Computed properties of Fe3GaC2 (P63/mmc)

Fe3GaC2 was derived from Cr3GaC2 (P63/mmc) by replacing Cr by Fe.

The geometry is from r2SCAN (our DFT code, 500 eV cutoff) under symmetry constraints. Values from the hybrid HSE06 (our DFT code) follow a separate relaxation.

Computing times, on virtual CPUs of a shared AMD EPYC server
Method | k-points | One run
r2SCAN (our DFT code) | 13×13×2 | 1.9 min on 1 CPU
r2SCAN (our DFT code, second run) | 13×13×2 | 76 s on 1 CPU
HSE06 (our DFT code) | 12×12×2 | 66 s on 12 CPUs
HISS (our DFT code) | 12×12×2 | 65 s on 12 CPUs
PBEsol+DMFT (w2dynamics) | 16×16×2 | not given
One run is the wall time to compute the 12-atom cell from scratch, at fixed geometry with those k-points, plus any analysis of its bands, orbitals and charges, which differs between methods. DMFT's k-points and times are for primitive cells, which can have fewer atoms, and one run covers its bands and all the iterations of its loop.

r2SCAN tends to overstate a metal's moments. The formation energy's elemental references include diamond-cubic C. HSE06 tends to make a metal's bands too wide and its moments too large, so a GGA is often nearer to measurement. Bulk Fe3GaC2 was computed with parallel spins. At its relaxed geometry under PBEsol, the lower of two antiparallel starts ends within 15 meV per magnetic atom, so the true order is left open. That test may not hold for r2SCAN, which finds much larger moments.

The crystal is hexagonal (P63/mmc). Its primitive cell in extended XYZ format, in Å:
12
Lattice="1.4425 2.4985 0 1.4425 -2.4985 0 0 0 -16.4334" pbc="T T T"
C 1.442 -0.833 -9.466
C 1.442 0.833 -6.968
C 1.442 0.833 -1.249
C 1.442 -0.833 -15.184
Fe 0 0 0
Fe 0 0 -8.217
Fe 1.442 -0.833 -2.073
Fe 1.442 0.833 -14.36
Fe 1.442 0.833 -10.29
Fe 1.442 -0.833 -6.144
Ga 0 0 -4.108
Ga 0 0 -12.325

Property | Method and value
Formation energy (eV/atom) | r2SCAN gives 0.272
Spin moment per atom (μB) | r2SCAN gives 0.63, HSE06 gives 1.08
Volume per atom (Å³) | r2SCAN gives 9.87
Bulk modulus (GPa) | r2SCAN gives 204

It has no band gap in r2SCAN, and the states at the Fermi level are mainly Fe d. It has none in HSE06 or HISS either. In GPAW, PBEsol gives a formation energy of 0.075 eV/atom (while in our DFT code it gives 0.031 eV/atom). GAM in the program VASP disagrees on the formation energy, giving 0.585 eV/atom. PBEsol in our DFT code disagrees on the formation energy, giving 0.031 eV/atom. Dynamical mean-field theory (PBEsol+DMFT in w2dynamics; U = 6.6 eV and J = 0.82 eV on Fe d) describes the paramagnet at 600 K. Such results depend on U and J. The paramagnet is a metal whose quasiparticles are damped, so its mass enhancement is rough. It has a mass enhancement of 2.1 and unscreened d moments of up to 1.1 μB.

At 0 K, PBEsol in our DFT code finds no imaginary vibration at the zone centre. In r2SCAN it is unstable against its elements.